Relaxed structures: MgZn4SeTe4

A uniaxial stress strained MgZn4SeTe4 along [001]. Positive strain is tensile. Indices refer to the conventional cell of the ordered crystal (Imm2). On the tetragonal axes of the simpler crystal in which Mg and Zn aren't told apart, [001] is of the type <001>. The atoms and the rest of the lattice relaxed, so that the only stress is the imposed one.

MgZn4SeTe4 (Imm2), -2.4% uniaxial strain along [001], relaxed in PBE (VASP):
{"group": "Imm2", "cell": {"a": 4.393, "b": 4.395, "c": 30.063}, "sites": [["Mg", "2a", 0, 0, 0.2968], ["Se", "2b", 0, 0.5, 0.1475], ["Te", "2b", 0, 0.5, 0.3532], ["Te", "2b", 0, 0.5, 0.5546], ["Te", "2b", 0, 0.5, 0.7406], ["Te", "2b", 0, 0.5, 0.954], ["Zn", "2a", 0, 0, 0.1046], ["Zn", "2a", 0, 0, 0.5044], ["Zn", "2a", 0, 0, 0.6906], ["Zn", "2a", 0, 0, 0.9036]]}

MgZn4SeTe4 (Imm2), -1.2% uniaxial strain along [001], relaxed in PBE (VASP):
{"group": "Imm2", "cell": {"a": 4.373, "b": 4.375, "c": 30.433}, "sites": [["Mg", "2a", 0, 0, 0.2969], ["Se", "2b", 0, 0.5, 0.1475], ["Te", "2b", 0, 0.5, 0.3533], ["Te", "2b", 0, 0.5, 0.5545], ["Te", "2b", 0, 0.5, 0.7406], ["Te", "2b", 0, 0.5, 0.954], ["Zn", "2a", 0, 0, 0.1045], ["Zn", "2a", 0, 0, 0.5043], ["Zn", "2a", 0, 0, 0.6907], ["Zn", "2a", 0, 0, 0.9037]]}

MgZn4SeTe4 (Imm2), +1.2% uniaxial strain along [001], relaxed in PBE (VASP):
{"group": "Imm2", "cell": {"a": 4.336, "b": 4.338, "c": 31.172}, "sites": [["Mg", "2a", 0, 0, 0.2971], ["Se", "2b", 0, 0.5, 0.1475], ["Te", "2b", 0, 0.5, 0.3534], ["Te", "2b", 0, 0.5, 0.5543], ["Te", "2b", 0, 0.5, 0.7408], ["Te", "2b", 0, 0.5, 0.9539], ["Zn", "2a", 0, 0, 0.1043], ["Zn", "2a", 0, 0, 0.5042], ["Zn", "2a", 0, 0, 0.6908], ["Zn", "2a", 0, 0, 0.9038]]}

MgZn4SeTe4 (Imm2), +2.4% uniaxial strain along [001], relaxed in PBE (VASP):
{"group": "Imm2", "cell": {"a": 4.318, "b": 4.32, "c": 31.542}, "sites": [["Mg", "2b", 0, 0.5, 0.2971], ["Se", "2a", 0, 0, 0.1475], ["Te", "2a", 0, 0, 0.3534], ["Te", "2a", 0, 0, 0.5542], ["Te", "2a", 0, 0, 0.7409], ["Te", "2a", 0, 0, 0.9539], ["Zn", "2b", 0, 0.5, 0.1042], ["Zn", "2b", 0, 0.5, 0.5041], ["Zn", "2b", 0, 0.5, 0.6909], ["Zn", "2b", 0, 0.5, 0.9037]]}

MgZn4SeTe4 (Imm2), +2.4% uniaxial strain along [001], other dimensions held, relaxed in PBE (VASP):
{"group": "Imm2", "cell": {"a": 4.354, "b": 4.356, "c": 31.542}, "sites": [["Mg", "2b", 0, 0.5, 0.2971], ["Se", "2a", 0, 0, 0.1475], ["Te", "2a", 0, 0, 0.3535], ["Te", "2a", 0, 0, 0.5542], ["Te", "2a", 0, 0, 0.7409], ["Te", "2a", 0, 0, 0.9539], ["Zn", "2b", 0, 0.5, 0.1042], ["Zn", "2b", 0, 0.5, 0.5041], ["Zn", "2b", 0, 0.5, 0.6909], ["Zn", "2b", 0, 0.5, 0.9037]]}
